Relaxed structures: NiZnC4N4

Hydrostatic pressure was applied to NiZnC4N4. The atoms and the lattice relaxed at each pressure.

NiZnC4N4 (P42/mcm), unstable to distortion according to a learned potential, relaxed in PBEsol (Quantum ESPRESSO):
{"group": "P4_2/mcm", "cell": {"a": 5.244, "c": 12.868}, "sites": [["C", "8o", 0.3252, 0.3252, 0.0985], ["N", "8o", 0.2096, 0.2096, 0.1602], ["Ni", "2c", 0.5, 0.5, 0], ["Zn", "2b", 0, 0, 0.25]]}

NiZnC4N4 (P42/mcm), unstable to distortion according to a learned potential, relaxed in r2SCAN (VASP):
{"group": "P4_2/mcm", "cell": {"a": 5.227, "c": 13.022}, "sites": [["C", "8o", 0.3244, 0.3244, 0.0988], ["N", "8o", 0.2108, 0.2108, 0.1605], ["Ni", "2c", 0.5, 0.5, 0], ["Zn", "2b", 0, 0, 0.25]]}

NiZnC4N4 (P42/mcm), at 3 GPa, relaxed in HSE06 (VASP):
{"group": "P4_2/mcm", "cell": {"a": 4.968, "c": 13.624}, "sites": [["C", "8o", 0.3212, 0.3212, 0.0967], ["N", "8o", 0.2145, 0.2145, 0.161], ["Ni", "2c", 0.5, 0.5, 0], ["Zn", "2b", 0, 0, 0.25]]}

NiZnC4N4 (P42/mcm), at 3 GPa, relaxed in PBEsol (Quantum ESPRESSO):
{"group": "P4_2/mcm", "cell": {"a": 4.841, "c": 13.721}, "sites": [["C", "8o", 0.3219, 0.3219, 0.0958], ["N", "8o", 0.2159, 0.2159, 0.1623], ["Ni", "2c", 0.5, 0.5, 0], ["Zn", "2b", 0, 0, 0.25]]}

NiZnC4N4 (P42/mcm), at 6 GPa, relaxed in HSE06 (VASP):
{"group": "P4_2/mcm", "cell": {"a": 4.615, "c": 14.314}, "sites": [["C", "8o", 0.3167, 0.3167, 0.0945], ["N", "8o", 0.2212, 0.2212, 0.1622], ["Ni", "2c", 0.5, 0.5, 0], ["Zn", "2b", 0, 0, 0.25]]}

NiZnC4N4 (P42/mcm), at 6 GPa, relaxed in PBEsol (Quantum ESPRESSO):
{"group": "P4_2/mcm", "cell": {"a": 4.485, "c": 14.405}, "sites": [["C", "8o", 0.3173, 0.3173, 0.0941], ["N", "8o", 0.224, 0.224, 0.1637], ["Ni", "2c", 0.5, 0.5, 0], ["Zn", "2b", 0, 0, 0.25]]}

NiZnC4N4 (P42/mcm), at 6 GPa, relaxed in r2SCAN (VASP):
{"group": "P4_2/mcm", "cell": {"a": 4.505, "c": 14.439}, "sites": [["C", "8o", 0.3157, 0.3157, 0.0941], ["N", "8o", 0.2248, 0.2248, 0.1636], ["Ni", "2c", 0.5, 0.5, 0], ["Zn", "2b", 0, 0, 0.25]]}

NiZnC4N4 (P42/mcm), at 9 GPa, relaxed in HSE06 (VASP):
{"group": "P4_2/mcm", "cell": {"a": 4.39, "c": 14.667}, "sites": [["C", "8o", 0.3129, 0.3129, 0.0935], ["N", "8o", 0.2264, 0.2264, 0.1629], ["Ni", "2c", 0.5, 0.5, 0], ["Zn", "2b", 0, 0, 0.25]]}

NiZnC4N4 (P42/mcm), at 9 GPa, relaxed in PBEsol (Quantum ESPRESSO):
{"group": "P4_2/mcm", "cell": {"a": 4.27, "c": 14.741}, "sites": [["C", "8o", 0.3133, 0.3133, 0.0932], ["N", "8o", 0.2292, 0.2292, 0.1642], ["Ni", "2c", 0.5, 0.5, 0], ["Zn", "2b", 0, 0, 0.25]]}

NiZnC4N4 (P42/mcm), at 9 GPa, relaxed in r2SCAN (VASP):
{"group": "P4_2/mcm", "cell": {"a": 4.302, "c": 14.74}, "sites": [["C", "8o", 0.3119, 0.3119, 0.0933], ["N", "8o", 0.2298, 0.2298, 0.1641], ["Ni", "2c", 0.5, 0.5, 0], ["Zn", "2b", 0, 0, 0.25]]}
